Relaxed structures: SrAu3Zn2

In SrAu3Zn2, one Zn atom in 12 was replaced by Al, Ga or Sn. All runs used one cell of 36 atoms, in which the atoms and the lattice relaxed.

SrAu3Zn2 (P6/mmm), relaxed in r2SCAN:
{"group": "P6/mmm", "cell": {"a": 5.852, "c": 4.069}, "sites": [["Au", "3g", 0, 0.5, 0.5], ["Sr", "1a", 0, 0, 0], ["Zn", "2c", "1/3", "2/3", 0]]}

SrAu3Zn2 (P6/mmm), relaxed in PBEsol:
{"group": "P6/mmm", "cell": {"a": 5.777, "c": 4.072}, "sites": [["Au", "3g", 0, 0.5, 0.5], ["Sr", "1a", 0, 0, 0], ["Zn", "2c", "1/3", "2/3", 0]]}

Al substituting for Zn in SrAu3Zn2 (P6/mmm), 1 in 12, relaxed in r2SCAN:
{"group": "R32", "cell": {"a": 10.163, "c": 24.33}, "sites": [["Al", "3b", 0, 0, 0.5], ["Au", "18f", 0.0002, 0.1663, 0.2503], ["Au", "18f", 0.0004, 0.1669, 0.9169], ["Au", "18f", 0.0006, 0.1672, 0.4181], ["Sr", "9d", 0, 0.6668, 0], ["Sr", "9e", 0, 0.6626, 0.5], ["Zn", "3a", 0, 0, 0], ["Zn", "6c", 0, 0, 0.1666], ["Zn", "6c", 0, 0, 0.3341], ["Zn", "9d", 0, 0.3343, 0], ["Zn", "9e", 0, 0.3347, 0.5]]}

Al substituting for Zn in SrAu3Zn2 (P6/mmm), 1 in 12, relaxed in PBEsol:
{"group": "R32", "cell": {"a": 10.034, "c": 24.351}, "sites": [["Al", "3b", 0, 0, 0.5], ["Au", "18f", 0.0001, 0.1664, 0.7497], ["Au", "18f", 0.0003, 0.167, 0.4179], ["Au", "18f", 0.0005, 0.1669, 0.9168], ["Sr", "9d", 0, 0.6667, 0], ["Sr", "9e", 0, 0.6622, 0.5], ["Zn", "3a", 0, 0, 0], ["Zn", "6c", 0, 0, 0.1667], ["Zn", "6c", 0, 0, 0.3339], ["Zn", "9d", 0, 0.334, 0], ["Zn", "9e", 0, 0.3342, 0.5]]}

Ga substituting for Zn in SrAu3Zn2 (P6/mmm), 1 in 12, relaxed in r2SCAN:
{"group": "R32", "cell": {"a": 10.16, "c": 24.368}, "sites": [["Au", "18f", 0.0003, 0.1661, 0.75], ["Au", "18f", 0.0012, 0.1686, 0.4168], ["Au", "18f", 0.0016, 0.1674, 0.9169], ["Ga", "3b", 0, 0, 0.5], ["Sr", "9d", 0, 0.6667, 0], ["Sr", "9e", 0, 0.6659, 0.5], ["Zn", "3a", 0, 0, 0], ["Zn", "6c", 0, 0, 0.1664], ["Zn", "6c", 0, 0, 0.3338], ["Zn", "9d", 0, 0.3339, 0], ["Zn", "9e", 0, 0.3361, 0.5]]}

Ga substituting for Zn in SrAu3Zn2 (P6/mmm), 1 in 12, relaxed in PBEsol:
{"group": "R32", "cell": {"a": 10.022, "c": 24.423}, "sites": [["Au", "18f", 0.0003, 0.1663, 0.75], ["Au", "18f", 0.0005, 0.168, 0.4167], ["Au", "18f", 0.001, 0.1671, 0.9168], ["Ga", "3b", 0, 0, 0.5], ["Sr", "9d", 0, 0.6666, 0], ["Sr", "9e", 0, 0.6655, 0.5], ["Zn", "3a", 0, 0, 0], ["Zn", "6c", 0, 0, 0.1665], ["Zn", "6c", 0, 0, 0.3337], ["Zn", "9d", 0, 0.3337, 0], ["Zn", "9e", 0, 0.3355, 0.5]]}

Sn substituting for Zn in SrAu3Zn2 (P6/mmm), 1 in 12, relaxed in r2SCAN:
{"group": "R32", "cell": {"a": 10.158, "c": 24.7}, "sites": [["Au", "18f", 0.0005, 0.171, 0.4115], ["Au", "18f", 0.0006, 0.1672, 0.7512], ["Au", "18f", 0.0017, 0.1666, 0.9157], ["Sn", "3b", 0, 0, 0.5], ["Sr", "9d", 0, 0.6642, 0], ["Sr", "9e", 0, 0.6579, 0.5], ["Zn", "3a", 0, 0, 0], ["Zn", "6c", 0, 0, 0.1667], ["Zn", "6c", 0, 0, 0.3313], ["Zn", "9d", 0, 0.326, 0], ["Zn", "9e", 0, 0.3293, 0.5]]}

Sn substituting for Zn in SrAu3Zn2 (P6/mmm), 1 in 12, relaxed in PBEsol:
{"group": "R32", "cell": {"a": 9.985, "c": 24.88}, "sites": [["Au", "18f", 0.0001, 0.1703, 0.9118], ["Au", "18f", 0.0013, 0.1675, 0.2511], ["Au", "18f", 0.0017, 0.1667, 0.4158], ["Sn", "3a", 0, 0, 0], ["Sr", "9d", 0, 0.6575, 0], ["Sr", "9e", 0, 0.6643, 0.5], ["Zn", "3b", 0, 0, 0.5], ["Zn", "6c", 0, 0, 0.1687], ["Zn", "6c", 0, 0, 0.3333], ["Zn", "9d", 0, 0.3288, 0], ["Zn", "9e", 0, 0.3265, 0.5]]}
